Relaxed structures: MgZn3S4

In MgZn3S4, one Mg atom in 4 was replaced by Be, In or Au. All runs used one cell of 32 atoms, in which the atoms and the lattice relaxed.

Be substituting for Mg in MgZn3S4 (I-42m), 1 in 4, relaxed in r2SCAN (VASP):
{"group": "I-4m2", "cell": {"a": 7.645, "c": 21.607}, "sites": [["Be", "2a", 0, 0, 0], ["Mg", "2b", 0, 0, 0.5], ["Mg", "2c", 0, 0.5, 0.25], ["Mg", "2d", 0, 0.5, 0.75], ["S", "8i", 0, 0.2348, 0.0567], ["S", "8i", 0, 0.2389, 0.8128], ["S", "8i", 0, 0.2484, 0.3178], ["S", "8i", 0, 0.2579, 0.5641], ["Zn", "4e", 0, 0, 0.2546], ["Zn", "4f", 0, 0.5, 0], ["Zn", "16j", 0.2439, 0.244, 0.1225]]}

Be substituting for Mg in MgZn3S4 (I-42m), 1 in 4, relaxed in PBEsol (VASP):
{"group": "I-4m2", "cell": {"a": 7.609, "c": 21.511}, "sites": [["Be", "2a", 0, 0, 0], ["Mg", "2b", 0, 0, 0.5], ["Mg", "2c", 0, 0.5, 0.25], ["Mg", "2d", 0, 0.5, 0.75], ["S", "8i", 0, 0.2345, 0.0564], ["S", "8i", 0, 0.2375, 0.8129], ["S", "8i", 0, 0.2477, 0.3184], ["S", "8i", 0, 0.259, 0.5644], ["Zn", "4e", 0, 0, 0.2549], ["Zn", "4f", 0, 0.5, 0.0001], ["Zn", "16j", 0.2434, 0.2436, 0.1224]]}

In substituting for Mg in MgZn3S4 (I-42m), 1 in 4, relaxed in r2SCAN (VASP):
{"group": "I-4m2", "cell": {"a": 7.769, "c": 21.937}, "sites": [["In", "2a", 0, 0, 0], ["Mg", "2b", 0, 0, 0.5], ["Mg", "2c", 0, 0.5, 0.25], ["Mg", "2d", 0, 0.5, 0.75], ["S", "8i", 0, 0.2385, 0.3115], ["S", "8i", 0, 0.245, 0.8151], ["S", "8i", 0, 0.2566, 0.5641], ["S", "8i", 0, 0.2742, 0.0691], ["Zn", "4e", 0, 0, 0.2469], ["Zn", "4f", 0, 0.5, 0.5011], ["Zn", "16j", 0.246, 0.2464, 0.6266]]}

In substituting for Mg in MgZn3S4 (I-42m), 1 in 4, relaxed in PBEsol (VASP):
{"group": "I-4m2", "cell": {"a": 7.734, "c": 21.827}, "sites": [["In", "2a", 0, 0, 0], ["Mg", "2b", 0, 0, 0.5], ["Mg", "2c", 0, 0.5, 0.25], ["Mg", "2d", 0, 0.5, 0.75], ["S", "8i", 0, 0.2378, 0.312], ["S", "8i", 0, 0.2437, 0.8152], ["S", "8i", 0, 0.2577, 0.5644], ["S", "8i", 0, 0.2737, 0.0689], ["Zn", "4e", 0, 0, 0.2472], ["Zn", "4f", 0, 0.5, 0.5012], ["Zn", "16j", 0.2461, 0.2468, 0.6266]]}

Au substituting for Mg in MgZn3S4 (I-42m), 1 in 4, spin-polarized, relaxed in r2SCAN (VASP):
{"group": "I-4m2", "cell": {"a": 7.676, "c": 21.998}, "sites": [["Au", "2a", 0, 0, 0], ["Mg", "2b", 0, 0, 0.5], ["Mg", "2c", 0, 0.5, 0.25], ["Mg", "2d", 0, 0.5, 0.75], ["S", "8i", 0, 0.2413, 0.3133], ["S", "8i", 0, 0.2432, 0.8144], ["S", "8i", 0, 0.2569, 0.5641], ["S", "8i", 0, 0.2613, 0.0653], ["Zn", "4e", 0, 0, 0.249], ["Zn", "4f", 0, 0.5, 0.5008], ["Zn", "16j", 0.2492, 0.2495, 0.3747]]}

Au substituting for Mg in MgZn3S4 (I-42m), 1 in 4, spin-polarized, relaxed in PBEsol (VASP):
{"group": "I-4m2", "cell": {"a": 7.642, "c": 21.894}, "sites": [["Au", "2a", 0, 0, 0], ["Mg", "2b", 0, 0, 0.5], ["Mg", "2c", 0, 0.5, 0.25], ["Mg", "2d", 0, 0.5, 0.75], ["S", "8i", 0, 0.2407, 0.3139], ["S", "8i", 0, 0.2417, 0.8146], ["S", "8i", 0, 0.2582, 0.5643], ["S", "8i", 0, 0.26, 0.0649], ["Zn", "4e", 0, 0, 0.2495], ["Zn", "4f", 0, 0.5, 0.5004], ["Zn", "16j", 0.2497, 0.25, 0.3749]]}
